Relaxed structures: NbWO4

Films of NbWO4 with (010) faces were cut to different thicknesses. Each has the bulk's composition, and bare surfaces. Indices refer to the conventional cell of the ordered crystal (Cmmm). On the tetragonal axes of the simpler crystal in which Nb and W aren't told apart, (010) is of the type {110}. The in-plane lattice was held at the bulk's, and all atoms relaxed.

The (010) surface of NbWO4 (Cmmm), 3.6 Å film, relaxed in PBE (VASP):
6
Lattice="2.7979 0 0 0 7.0371 0 0 0 16.0083" pbc="T T F"
O 0 0 6.677
W 1.399 0 8.004
O 1.399 2.007 8.004
Nb 0 3.519 8.004
O 1.399 5.03 8.004
O 0 0 9.331

The (010) surface of NbWO4 (Cmmm), 7.1 Å film, relaxed in PBE (VASP):
12
Lattice="2.7979 0 0 0 7.0371 0 0 0 19.5588" pbc="T T F"
O 0 0 6.311
W 1.399 0 7.682
O 1.399 2.027 7.921
O 1.399 5.01 7.921
Nb 0 3.519 8.363
O 0 0 9.301
O 0 3.519 10.258
Nb 0 0 11.195
O 1.399 1.491 11.638
O 1.399 5.546 11.638
W 1.399 3.519 11.877
O 0 3.519 13.247

The (010) surface of NbWO4 (Cmmm), 10.7 Å film, relaxed in PBE (VASP):
18
Lattice="2.7979 0 0 0 7.0371 0 0 0 23.1093" pbc="T T F"
O 0 0 6.553
W 1.399 0 7.917
O 1.399 2 7.921
O 1.399 5.037 7.921
Nb 0 3.519 8.136
O 0 0 9.442
O 0 3.519 10.036
Nb 0 0 11.555
O 1.399 1.545 11.555
W 1.399 3.519 11.555
O 1.399 5.492 11.555
O 0 3.519 13.073
O 0 0 13.667
Nb 0 3.519 14.973
W 1.399 0 15.192
O 1.399 2 15.189
O 1.399 5.037 15.189
O 0 0 16.557

The (010) surface of NbWO4 (Cmmm), 14.2 Å film, relaxed in PBE (VASP):
24
Lattice="2.7979 0 0 0 7.0371 0 0 0 26.6597" pbc="T T F"
O 0 0 6.42
W 1.399 0 7.783
O 1.399 2.022 7.897
O 1.399 5.015 7.897
Nb 0 3.519 8.257
O 0 0 9.328
O 0 3.519 10.131
Nb 0 0 11.365
O 1.399 1.554 11.497
O 1.399 5.483 11.497
W 1.399 3.519 11.728
O 0 3.519 13.195
O 0 0 13.465
W 1.399 0 14.932
O 1.399 1.965 15.163
O 1.399 5.072 15.163
Nb 0 3.519 15.294
O 0 0 16.529
O 0 3.519 17.332
Nb 0 0 18.403
O 1.399 1.497 18.762
O 1.399 5.541 18.762
W 1.399 3.519 18.877
O 0 3.519 20.24
